Relaxed structures: TeBr2

Hydrostatic pressure was applied to TeBr2. The atoms and the lattice relaxed at each pressure.

TeBr2 (P42/mnm), at 1 GPa, relaxed in r2SCAN+D3(BJ) (VASP):
{"group": "P4_2/mnm", "cell": {"a": 7.817, "c": 3.79}, "sites": [["Br", "4f", 0.183, 0.817, 0.5], ["Te", "2a", 0, 0, 0]]}

TeBr2 (P42/mnm), at 1 GPa, relaxed in rev-vdW-DF2 (VASP):
{"group": "P4_2/mnm", "cell": {"a": 7.7, "c": 3.791}, "sites": [["Br", "4f", 0.1898, 0.8102, 0.5], ["Te", "2a", 0, 0, 0]]}

TeBr2 (P42/mnm), at 1 GPa, relaxed in r2SCAN+D4 (VASP):
{"group": "P4_2/mnm", "cell": {"a": 7.836, "c": 3.795}, "sites": [["Br", "4f", 0.1824, 0.8176, 0.5], ["Te", "2a", 0, 0, 0]]}

TeBr2 (P42/mnm), at 2 GPa, relaxed in r2SCAN+D3(BJ) (VASP):
{"group": "P4_2/mnm", "cell": {"a": 7.655, "c": 3.732}, "sites": [["Br", "4f", 0.1885, 0.8115, 0.5], ["Te", "2a", 0, 0, 0]]}

TeBr2 (P42/mnm), at 2 GPa, relaxed in rev-vdW-DF2 (VASP):
{"group": "P4_2/mnm", "cell": {"a": 7.567, "c": 3.727}, "sites": [["Br", "4f", 0.1953, 0.8047, 0.5], ["Te", "2a", 0, 0, 0]]}

TeBr2 (P42/mnm), at 2 GPa, relaxed in r2SCAN+D4 (VASP):
{"group": "P4_2/mnm", "cell": {"a": 7.668, "c": 3.737}, "sites": [["Br", "4f", 0.188, 0.812, 0.5], ["Te", "2a", 0, 0, 0]]}

TeBr2 (P42/mnm), at 4 GPa, relaxed in r2SCAN+D3(BJ) (VASP):
{"group": "P4_2/mnm", "cell": {"a": 7.455, "c": 3.633}, "sites": [["Br", "4f", 0.1966, 0.8034, 0.5], ["Te", "2a", 0, 0, 0]]}

TeBr2 (P42/mnm), at 4 GPa, relaxed in rev-vdW-DF2 (VASP):
{"group": "P4_2/mnm", "cell": {"a": 7.4, "c": 3.617}, "sites": [["Br", "4f", 0.2038, 0.7962, 0.5], ["Te", "2a", 0, 0, 0]]}

TeBr2 (P42/mnm), at 4 GPa, relaxed in r2SCAN+D4 (VASP):
{"group": "P4_2/mnm", "cell": {"a": 7.466, "c": 3.638}, "sites": [["Br", "4f", 0.1962, 0.8038, 0.5], ["Te", "2a", 0, 0, 0]]}
